PdInSn2 (P-3m1)

This crystal was built from AuInSn2 (P-3m1; itself made from AuSn by substitution) by replacing Au by Pd.

How was it computed?
PBEsol: plane-wave DFT (GPAW), gave the structure
PET-OMat-S: machine-learned potential, relaxed for itself

Computing times, on virtual CPUs of a shared server
Method | k-points | One run
PBEsol (GPAW) | 10×10×7 | 2 min on 2 CPUs
PET-OMat-S | n/a | under 1 s on 1 CPU
One run is the wall time to compute the 4-atom cell from scratch, at fixed geometry with those k-points, plus any analysis of its bands, orbitals and charges, which differs between methods.

The density of states is a broadened average over interpolated bands, and can be 20% or more from the value at the Fermi level itself. The Fermi velocity is from interpolated bands, which at times puts it 10 to 20% too low.

What does the calculation predict?
Property | PBEsol | PET-OMat-S
Formation energy (eV/atom) | −0.307 | −0.261
Volume per atom (Å³) | 23.50 | 24.90
Bulk modulus (GPa) | n/a | 53
Density of states at E_F (states/eV per atom) | 0.41 | n/a
Mean Fermi velocity (10⁵ m/s) | 7.3 | n/a

It has no band gap in PBEsol, and the states at the Fermi level are mainly Sn p and Pd d.

What is known of its stability?
At 0 K, PET-OMat-S finds no imaginary vibration in a supercell of 32 atoms.

Where are the atoms?
{"space_group": "P-3m1 (No. 164)", "abc_angstrom": [4.475, 4.475, 5.422], "angles": [90, 90, 120], "sites": [["In", "1a", 0, 0, 0], ["Sn", "2d", 0.3333, 0.6667, 0.3112], ["Pd", "1b", 0, 0, 0.5]]}